Relaxed structures: Si5Ge2Sn3

In Si5Ge2Sn3, every Si atom was replaced by Zr, Hf, Ta or Pb. Each began in the structure of Si5Ge2Sn3, and the atoms and the lattice relaxed within its symmetry.

Si5Ge2Sn3 (Imm2), relaxed in PBEsol (VASP):
{"group": "Imm2", "cell": {"a": 4.106, "b": 4.106, "c": 29.087}, "sites": [["Ge", "2a", 0, 0, 0.3445], ["Ge", "2b", 0, 0.5, 0.1037], ["Si", "2a", 0, 0, 0.7551], ["Si", "2b", 0, 0.5, 0.2986], ["Si", "2b", 0, 0.5, 0.4961], ["Si", "2b", 0, 0.5, 0.7116], ["Si", "2b", 0, 0.5, 0.89], ["Sn", "2a", 0, 0, 0.1583], ["Sn", "2a", 0, 0, 0.549], ["Sn", "2a", 0, 0, 0.9432]]}

Si5Ge2Sn3 (Imm2), relaxed in N12 (VASP):
{"group": "Imm2", "cell": {"a": 4.076, "b": 4.078, "c": 28.983}, "sites": [["Ge", "2a", 0, 0, 0.1039], ["Ge", "2b", 0, 0.5, 0.3442], ["Si", "2a", 0, 0, 0.2983], ["Si", "2a", 0, 0, 0.4958], ["Si", "2a", 0, 0, 0.7123], ["Si", "2a", 0, 0, 0.8898], ["Si", "2b", 0, 0.5, 0.7552], ["Sn", "2b", 0, 0.5, 0.159], ["Sn", "2b", 0, 0.5, 0.5486], ["Sn", "2b", 0, 0.5, 0.9429]]}

Pb5Ge2Sn3 (Imm2), relaxed in PBEsol (VASP):
{"group": "Imm2", "cell": {"a": 4.594, "b": 4.631, "c": 33.251}, "sites": [["Ge", "2a", 0, 0, 0.0986], ["Ge", "2b", 0, 0.5, 0.3519], ["Pb", "2a", 0, 0, 0.3064], ["Pb", "2a", 0, 0, 0.5028], ["Pb", "2a", 0, 0, 0.6948], ["Pb", "2a", 0, 0, 0.8984], ["Pb", "2b", 0, 0.5, 0.7493], ["Sn", "2b", 0, 0.5, 0.1418], ["Sn", "2b", 0, 0.5, 0.5552], ["Sn", "2b", 0, 0.5, 0.9509]]}

Pb5Ge2Sn3 (Imm2), relaxed in N12 (VASP):
{"group": "Imm2", "cell": {"a": 4.627, "b": 4.669, "c": 33.652}, "sites": [["Ge", "2a", 0, 0, 0.0984], ["Ge", "2b", 0, 0.5, 0.3522], ["Pb", "2a", 0, 0, 0.3068], ["Pb", "2a", 0, 0, 0.5029], ["Pb", "2a", 0, 0, 0.6943], ["Pb", "2a", 0, 0, 0.8987], ["Pb", "2b", 0, 0.5, 0.7489], ["Sn", "2b", 0, 0.5, 0.1413], ["Sn", "2b", 0, 0.5, 0.5553], ["Sn", "2b", 0, 0.5, 0.9511]]}
